K2TiRuC6 (Fm-3m)

K2TiRuC6 was derived from K2TiRuO6 (Fm-3m) by replacing O by C.

How was it computed?
We optimised the atoms and lattice with plane-wave r2SCAN in our DFT code, keeping the symmetry. For comparison we relaxed it with the hybrid HSE06 (our DFT code) and PBEsol (our DFT code).

Computing times, on virtual CPUs of a shared AMD EPYC server
Method | k-points | One run
r2SCAN (our DFT code) | 7×7×7 | 19 s on 1 CPU
r2SCAN (VASP) | 7×7×7 | not given
PBEsol (our DFT code) | 7×7×7 | 14 s on 1 CPU
r2SCAN+D3(BJ)-ATM (our DFT code) | 7×7×7 | 12 s on 1 CPU
OFR2 (VASP) | 7×7×7 | not given
HSE06 (our DFT code) | 7×7×7 | 25 s on 6 CPUs
HSE06 (VASP) | 6×6×6 | not given
PBEsol+DMFT (w2dynamics) | 10×10×10 | not given
One run is the wall time to compute the 10-atom cell from scratch, at fixed geometry with those k-points, plus any analysis of its bands, orbitals and charges, which differs between methods. HSE06 (VASP) takes its exact exchange from every second k-point along each axis. DMFT's k-points and times are for primitive cells, which can have fewer atoms, and one run covers its bands and all the iterations of its loop.

A machine-learned potential finds that this structure, once disturbed, distorts and gains at least 832 meV per atom. The formation energy's elemental references include diamond-cubic C. HSE06 tends to make a metal's bands too wide and its moments too large, so a GGA is often nearer to measurement. The density of states is a broadened average over interpolated bands, and can be 20% or more from the value at the Fermi level itself.

Where are the atoms?
The crystal is cubic (Fm-3m). Its primitive cell in POSCAR format:
K2TiRuC6
1.0
0 4.1069 4.1069
4.1069 0 4.1069
4.1069 4.1069 0
C K Ti Ru
6 2 1 1
Direct
0.7468 0.2532 0.2532
0.2532 0.7468 0.7468
0.2532 0.7468 0.2532
0.7468 0.2532 0.7468
0.2532 0.2532 0.7468
0.7468 0.7468 0.2532
0.25 0.25 0.25
0.75 0.75 0.75
0 0 0
0.5 0.5 0.5

What does the calculation predict?
Method | Formation energy (eV/atom) | Volume per atom (Å³) | Density of states at E_F (states/eV per atom) | Highest phonon at Γ (cm⁻¹)
r2SCAN | 1.518 | 13.85 | 0.46 | n/a
HSE06 | 1.769 | 13.67 | 0.39 | 783
PBEsol | 1.598 | 13.52 | 0.47 | 778

It has no band gap in r2SCAN, and the states at the Fermi level are mainly C p. It has none in HSE06 either. Dynamical mean-field theory (PBEsol+DMFT in w2dynamics; U = 4.8 eV and J = 0.62 eV on Ru d; U = 4.6 eV and J = 0.57 eV on Ti d) describes the paramagnet at 600 K. Such results depend on U and J. The paramagnet is a Fermi liquid. It has a mass enhancement of 1.0 and no large unscreened d moment.

What is known of its stability?
At 0 K, PBEsol finds it unstable, with imaginary vibration at the zone centre (down to 152i cm⁻¹). In r2SCAN it is unstable against its elements.